Relaxed structures: ZrMo2O8

In ZrMo2O8, a fraction x of the Zr atoms was replaced by Hf. Every composition used one cell of 22 atoms with 2 of these sites, and the atoms and the lattice relaxed.

ZrMo2O8 (Pmn21), relaxed in r2SCAN (VASP):
{"group": "Pmn2_1", "cell": {"a": 5.915, "b": 7.33, "c": 9.196}, "sites": [["Mo", "2a", 0, 0.0799, 0.4023], ["Mo", "2a", 0, 0.5442, 0.675], ["O", "2a", 0, 0.1275, 0.2127], ["O", "2a", 0, 0.279, 0.4999], ["O", "2a", 0, 0.3472, 0.7948], ["O", "2a", 0, 0.7222, 0.7929], ["O", "4b", 0.2432, 0.9471, 0.4485], ["O", "4b", 0.2451, 0.4192, 0.0722], ["Zr", "2a", 0, 0.2381, 0]]}

ZrMo2O8 (Pmn21), relaxed in PBEsol (Quantum ESPRESSO):
{"group": "Pmn2_1", "cell": {"a": 5.9, "b": 7.301, "c": 9.17}, "sites": [["Mo", "2a", 0, 0.0804, 0.4029], ["Mo", "2a", 0, 0.5426, 0.6739], ["O", "2a", 0, 0.129, 0.213], ["O", "2a", 0, 0.2798, 0.5016], ["O", "2a", 0, 0.3458, 0.7946], ["O", "2a", 0, 0.721, 0.7924], ["O", "4b", 0.2438, 0.9474, 0.4489], ["O", "4b", 0.2443, 0.4197, 0.0714], ["Zr", "2a", 0, 0.2385, 0]]}

HfZrMo4O16 (Pm), relaxed in PBEsol (Quantum ESPRESSO):
{"group": "Pm", "cell": {"a": 7.293, "b": 5.888, "c": 9.157, "beta": 90.0}, "sites": [["Hf", "1a", 0.2384, 0, 0.001], ["Mo", "1a", 0.08, 0, 0.402], ["Mo", "1a", 0.5422, 0, 0.6759], ["Mo", "1b", 0.4566, 0.5, 0.1729], ["Mo", "1b", 0.9217, 0.5, 0.9029], ["O", "1a", 0.1289, 0, 0.2116], ["O", "1a", 0.2793, 0, 0.5011], ["O", "1a", 0.3446, 0, 0.7957], ["O", "1a", 0.7209, 0, 0.7945], ["O", "1b", 0.277, 0.5, 0.2906], ["O", "1b", 0.6526, 0.5, 0.2948], ["O", "1b", 0.7223, 0.5, 0.0019], ["O", "1b", 0.8724, 0.5, 0.7129], ["O", "2c", 0.0548, 0.2554, 0.9488], ["O", "2c", 0.4201, 0.2436, 0.0702], ["O", "2c", 0.5796, 0.256, 0.5729], ["O", "2c", 0.9468, 0.2438, 0.4483], ["Zr", "1b", 0.7604, 0.5, 0.5003]]}

HfMo2O8 (Pmn21), relaxed in PBEsol (Quantum ESPRESSO):
{"group": "Pmn2_1", "cell": {"a": 5.876, "b": 7.285, "c": 9.143}, "sites": [["Hf", "2a", 0, 0.2393, 0.0012], ["Mo", "2a", 0, 0.078, 0.402], ["Mo", "2a", 0, 0.543, 0.6749], ["O", "2a", 0, 0.1275, 0.2115], ["O", "2a", 0, 0.2773, 0.5013], ["O", "2a", 0, 0.3461, 0.7958], ["O", "2a", 0, 0.7227, 0.7928], ["O", "4b", 0.2434, 0.4206, 0.0716], ["O", "4b", 0.2447, 0.9447, 0.4481]]}
